Tetragonal ZnSeO4 from first principles

ZnSeO4 was built from CaMoO4 (I41/a) by replacing Ca by Zn, then replacing Mo by Se.

r2SCAN+rVV10: meta-GGA DFT (our DFT code), gave the structure
HSE06: hybrid DFT (VASP), at the r2SCAN+rVV10 geometry
rVV10: plane-wave DFT (our DFT code), relaxed for itself

Computing times, on virtual CPUs of a shared Intel Xeon server
Method | k-points | One run
r2SCAN+rVV10 (our DFT code) | 6×6×6 | 96 s on 1 CPU
rVV10 (our DFT code) | 6×6×6 | 67 s on 1 CPU
SCAN (VASP) | 6×6×6 | not given
HSE06 (VASP) | 3×3×3 | not given
DD-RSH-CAM (our DFT code) | 3×3×3 | 1.7 min on 1 CPU
One run is the wall time to compute the 12-atom cell from scratch, at fixed geometry with those k-points, plus any analysis of its bands, orbitals and charges, which differs between methods. One run of DD-RSH-CAM (our DFT code) leaves out the run for its permittivity.

The cell's proportions changed by 33% as it relaxed. Relaxed with rVV10 (Quantum ESPRESSO) in place of rVV10 (our DFT code), this cell has proportions that differ by 2%, so its geometry is uncertain.

The crystal is tetragonal (I41/a). Its primitive cell in extended XYZ format, in Å:
12
Lattice="0 -4.4691 0 -4.4691 0 0 2.2346 -2.2346 -6.8488" pbc="T T T"
O -3.602 -3.321 -2.528
O -3.102 -1.149 -0.897
O 1.086 -3.602 -5.952
O -1.086 -3.102 -4.321
O -0.867 -1.149 -2.528
O -1.367 -3.321 -0.897
O -1.086 -5.336 -5.952
O 1.086 -5.837 -4.321
Zn -2.235 -4.469 -3.424
Zn 0 0 0
Se 0 -2.235 -3.424
Se -2.235 -2.235 0

At 0 K, r2SCAN+rVV10 finds no imaginary vibration at the zone centre.

Property | r2SCAN+rVV10 | HSE06 | rVV10
Band gap (eV) | 2.91 | 4.26 | 1.83
Formation energy (eV/atom) | −1.016 | n/a | −0.925
Volume per atom (Å³) | 11.40 | n/a | 12.33
Bulk modulus (GPa) | n/a | n/a | 52

In r2SCAN+rVV10 the gap is indirect; the valence edge is mainly O p; the conduction edge is mainly Zn s and O p. The hybrid DD-RSH-CAM in our DFT code disagrees on the band gap, giving 6.44 eV. BEEF-vdW in the program VASP has no result, as its relaxation didn't settle in 14 steps.

A sample of this composition has been made, with a cell that fits Cmcm (Anonymous (n.d.), PubMed 17796782).